Relaxed structures: MgEr2

Films of MgEr2 were cut with (001), (100), (110) or (101) faces. Each has the bulk's composition, and bare surfaces. The in-plane lattice was held at the bulk's, and all atoms relaxed.

MgEr2 (I4/mmm), spin-polarized, relaxed in PBEsol:
{"group": "I4/mmm", "cell": {"a": 3.629, "c": 13.203}, "sites": [["Er", "4e", 0, 0, 0.3459], ["Mg", "2a", 0, 0, 0]]}

The (001) surface of MgEr2 (I4/mmm), 13.2 Å film, spin-polarized, relaxed in PBEsol:
6
Lattice="3.6283 0 0 0 3.6283 0 0 0 23.6483" pbc="T T F"
Er 0 0 6.467
Mg 1.814 1.814 8.493
Er 0 0 10.549
Er 1.814 1.814 13.099
Mg 0 0 15.155
Er 1.814 1.814 17.181
